Relaxed structures: Sn2GeSi

In Sn2GeSi, every Ge atom was replaced by C or Pb. Each began in the structure of Sn2GeSi, and the atoms and the lattice relaxed within its symmetry.

Sn2GeSi (P21/m), relaxed in LDA (CP2K):
{"group": "P2_1/m", "cell": {"a": 7.292, "b": 4.218, "c": 7.302, "beta": 109.47}, "sites": [["Ge", "2e", 0.1714, 0.75, 0.3072], ["Si", "2e", 0.1738, 0.25, 0.8078], ["Sn", "2e", 0.2979, 0.75, 0.6857], ["Sn", "2e", 0.2987, 0.25, 0.1798]]}

Sn2CSi (P21/m), relaxed in r2SCAN (our DFT code):
{"group": "P2_1/m", "cell": {"a": 6.79, "b": 3.878, "c": 6.841, "beta": 108.98}, "sites": [["C", "2e", 0.3074, 0.25, 0.1723], ["Si", "2e", 0.2121, 0.25, 0.8812], ["Sn", "2e", 0.1942, 0.75, 0.2782], ["Sn", "2e", 0.3474, 0.75, 0.7171]]}

Sn2CSi (P21/m), relaxed in PBEsol (our DFT code):
{"group": "P2_1/m", "cell": {"a": 6.77, "b": 3.853, "c": 6.819, "beta": 108.98}, "sites": [["C", "2e", 0.3078, 0.25, 0.1739], ["Si", "2e", 0.2118, 0.25, 0.8822], ["Sn", "2e", 0.194, 0.75, 0.2779], ["Sn", "2e", 0.3477, 0.75, 0.7164]]}

Sn2PbSi (P21/m), relaxed in PBEsol (our DFT code):
{"group": "P2_1/m", "cell": {"a": 7.837, "b": 4.448, "c": 7.85, "beta": 109.93}, "sites": [["Pb", "2e", 0.1719, 0.75, 0.31], ["Si", "2e", 0.1917, 0.25, 0.8144], ["Sn", "2e", 0.3056, 0.75, 0.7042], ["Sn", "2e", 0.3095, 0.25, 0.1658]]}

Sn2PbSi (P21/m), relaxed in LDA (CP2K):
{"group": "P2_1/m", "cell": {"a": 7.646, "b": 4.38, "c": 7.648, "beta": 109.62}, "sites": [["Pb", "2e", 0.3086, 0.25, 0.1727], ["Si", "2e", 0.186, 0.25, 0.8091], ["Sn", "2e", 0.1694, 0.75, 0.309], ["Sn", "2e", 0.2989, 0.75, 0.6946]]}

Sn2PbSi (P21/m), held on the lattice of Sn2GeSi, relaxed in r2SCAN (our DFT code):
{"group": "P2_1/m", "cell": {"a": 7.42, "b": 4.293, "c": 7.423, "beta": 109.32}, "sites": [["Pb", "2e", 0.3019, 0.75, 0.4139], ["Si", "2e", 0.087, 0.25, 0.5684], ["Sn", "2e", 0.1473, 0.25, 0.9554], ["Sn", "2e", 0.3959, 0.75, 0.8572]]}

Sn2PbSi (P21/m), held on the lattice of Sn2GeSi, relaxed in PBEsol (our DFT code):
{"group": "P2_1/m", "cell": {"a": 7.402, "b": 4.286, "c": 7.405, "beta": 109.3}, "sites": [["Pb", "2e", 0.3042, 0.75, 0.3877], ["Si", "2e", 0.0883, 0.25, 0.5642], ["Sn", "2e", 0.1485, 0.25, 0.9563], ["Sn", "2e", 0.3948, 0.75, 0.843]]}
